Relaxed structures: In2Se3

In In2Se3, every In atom was replaced by Al or Ga. Each began in the structure of In2Se3, and the atoms and the lattice relaxed within its symmetry.

Ga2Se3 (P61), held on the lattice of In2Se3, relaxed in PBEsol (VASP):
{"group": "P6_1", "cell": {"a": 7.153, "c": 19.44}, "sites": [["Ga", "6a", 0.0107, 0.662, 0.8413], ["Ga", "6a", 0.0147, 0.3106, 0.9642], ["Se", "6a", 0.0175, 0.6644, 0.9691], ["Se", "6a", 0.0221, 0.6951, 0.3289], ["Se", "6a", 0.0437, 0.3505, 0.1178]]}
